Sr2NaLaIr (P4/mmm)

Sr2NaLaIr was modelled from Sr2CaLaIr (P4/mmm) by replacing Ca by Na.

Method
Our DFT code relaxed the cell in r2SCAN, with our DFT code's soft PAW datasets, plane waves to 500 eV, Gaussian smearing of 0.1 eV. A copy was also relaxed with the hybrid HSE06 (our DFT code).

Computing times, on virtual CPUs of a shared AMD EPYC server
Method | k-points | One run
r2SCAN (our DFT code) | 7×7×7 | 43 s on 1 CPU
revTPSS (VASP) | 7×7×7 | not given
r2SCAN-L (VASP) | 7×7×7 | not given
HISS (our DFT code) | 6×6×6 | 58 s on 4 CPUs
HSE06 (our DFT code) | 6×6×6 | 56 s on 4 CPUs
One run is the wall time to compute the 5-atom cell from scratch, at fixed geometry with those k-points, plus any analysis of its bands, orbitals and charges, which differs between methods.

The plasma energy is the unscreened one, from the bands' slopes on the Fermi surface, which was sampled on a fine grid of its own, and not on the k-mesh. It is not the plasmon's energy, which is shifted by transitions between bands. Among metals that have been measured, Drude fits to optical data mostly come within 10% of such values for simple and noble metals. They are up to about 40% lower for transition metals and their compounds, and lower still for strongly correlated ones. The mean over directions is a root mean square. Spin-orbit coupling can matter with Ir: in tests on metals with 5d elements, it lowered the plasma energy by 5% typically and 17% at most. The product ρλ of resistivity and mean free path follows from the Fermi surface alone, which was sampled on a fine grid of its own, and not on the k-mesh. It assumes one mean free path λ for all electrons, and gives neither ρ nor λ by itself. The smaller it is, the less resistivity a thin film's or wire's surfaces add. As a guide to real films it is rough: among metals that have been measured, fits to resistivity against thickness match it for some, and are larger for most, at times tenfold. The mean over directions is a harmonic one. Spin-orbit coupling can matter with Ir: in tests on W and Pt, it raised ρλ by 10 to 25%. HSE06 tends to make a metal's bands too wide and its moments too large, so a GGA is often nearer to measurement.

Properties
Method | Formation energy (eV/atom) | Volume per atom (Å³) | Drude plasma energy (mean over directions), in eV | Resistivity times mean free path, ρλ (mean over directions), in 10⁻¹⁶ Ω m²
r2SCAN | −0.268 | 40.49 | 2.92 | 29.1
HSE06 | −0.245 | 40.55 | n/a | n/a

It has no band gap in r2SCAN. It has none in HISS or HSE06 either. RevTPSS in the program VASP disagrees on the formation energy, giving −0.099 eV/atom.

Stability
At 0 K, PBEsol in the program VASP finds no imaginary vibration at the zone centre, though the machine-learned potential PET-MAD-S 1.6 finds a vibration that is very soft or unstable.

Structure
The crystal is tetragonal (P4/mmm). Its primitive cell in POSCAR format:
Sr2NaLaIr
1.0
6.0973 0 0
0 6.0973 0
0 0 5.4458
Na Sr La Ir
1 2 1 1
Direct
0 0 0
0 0.5 0.5
0.5 0 0.5
0.5 0.5 0
0.5 0.5 0.5